Relaxed structures: ZnTiO2Cl2

Sheets with different numbers of (001) layers were taken from layered ZnTiO2Cl2, stacked as in the bulk. Indices refer to the conventional cell of the ordered crystal (Pmm2). Each sheet stands free in vacuum, and its atoms and in-plane lattice relaxed.

A sheet of ZnTiO2Cl2 (Pmm2), 1 layer, relaxed in PBE+D3(BJ) (VASP):
6
Lattice="3.7144 0 0 0 3.3409 0 0 0 18.3875" pbc="T T F"
Cl 0 1.67 6.489
Zn 0 0 8.024
O 1.857 0 8.974
O 0 1.67 9.865
Ti 1.857 1.67 10.095
Cl 1.857 0 11.901

A sheet of ZnTiO2Cl2 (Pmm2), 2 layers, relaxed in PBE+D3(BJ) (VASP):
12
Lattice="3.7153 0 0 0 3.3422 0 0 0 26.45" pbc="T T F"
Cl 0 1.671 6.479
Zn 0 0 8.014
O 1.858 0 8.961
O 0 1.671 9.855
Ti 1.858 1.671 10.082
Cl 1.858 0 11.881
Cl 0 1.671 14.572
Zn 0 0 16.101
O 1.858 0 17.048
O 0 1.671 17.937
Ti 1.858 1.671 18.167
Cl 1.858 0 19.972

A sheet of ZnTiO2Cl2 (Pmm2), 3 layers, relaxed in PBE+D3(BJ) (VASP):
18
Lattice="3.7147 0 0 0 3.3423 0 0 0 34.5124" pbc="T T F"
Cl 0 1.671 6.434
Zn 0 0 7.969
O 1.857 0 8.917
O 0 1.671 9.812
Ti 1.857 1.671 10.039
Cl 1.857 0 11.839
Cl 0 1.671 14.557
Zn 0 0 16.085
O 1.857 0 17.033
O 0 1.671 17.927
Ti 1.857 1.671 18.153
Cl 1.857 0 19.954
Cl 0 1.671 22.679
Zn 0 0 24.207
O 1.857 0 25.157
O 0 1.671 26.047
Ti 1.857 1.671 26.277
Cl 1.857 0 28.083
